Relaxed structures: MnWN2

In MnWN2, one W atom in 8 was replaced by Mo or Sb. All runs used one cell of 32 atoms, in which the atoms and the lattice relaxed.

MnWN2 (P63/mmc), spin-polarized, relaxed in PBEsol:
{"group": "P6_3/mmc", "cell": {"a": 2.829, "c": 10.585}, "sites": [["Mn", "2a", 0, 0, 0], ["N", "4f", "1/3", "2/3", 0.622], ["W", "2b", 0, 0, 0.25]]}

Mo substituting for W in MnWN2 (P63/mmc), 1 in 8, spin-polarized, relaxed in PBEsol:
{"group": "P-6m2", "cell": {"a": 5.656, "c": 10.576}, "sites": [["Mn", "2g", 0, 0, 0.2482], ["Mn", "6n", 0.001, 0.5005, 0.2494], ["Mo", "1a", 0, 0, 0], ["N", "2h", "1/3", "2/3", 0.3722], ["N", "2i", "2/3", "1/3", 0.1278], ["N", "6n", 0.1676, 0.3352, 0.129], ["N", "6n", 0.3333, 0.1666, 0.3721], ["W", "1b", 0, 0, 0.5], ["W", "3j", 0.0007, 0.5003, 0], ["W", "3k", 0.5001, 0.0003, 0.5]]}

Mo substituting for W in MnWN2 (P63/mmc), 1 in 8, spin-polarized, relaxed in r2SCAN (doubtful):
{"group": "P-6m2", "cell": {"a": 5.848, "c": 11.174}, "sites": [["Mn", "2g", 0, 0, 0.2487], ["Mn", "6n", 0.0001, 0.5, 0.2501], ["Mo", "1a", 0, 0, 0], ["N", "2h", "1/3", "2/3", 0.3845], ["N", "2i", "2/3", "1/3", 0.1152], ["N", "6n", 0.168, 0.3361, 0.1158], ["N", "6n", 0.3332, 0.1666, 0.3844], ["W", "1b", 0, 0, 0.5], ["W", "3j", 0.0016, 0.5008, 0], ["W", "3k", 0, 0.5, 0.5]]}

Sb substituting for W in MnWN2 (P63/mmc), 1 in 8, spin-polarized, relaxed in PBEsol:
{"group": "P-6m2", "cell": {"a": 5.698, "c": 10.655}, "sites": [["Mn", "2g", 0, 0, 0.2486], ["Mn", "6n", 0.003, 0.5015, 0.2495], ["N", "2h", "1/3", "2/3", 0.3758], ["N", "2i", "2/3", "1/3", 0.1245], ["N", "6n", 0.175, 0.3499, 0.1451], ["N", "6n", 0.3321, 0.166, 0.3745], ["Sb", "1a", 0, 0, 0], ["W", "1b", 0, 0, 0.5], ["W", "3j", 0.5001, 0.0003, 0], ["W", "3k", 0.0004, 0.5002, 0.5]]}
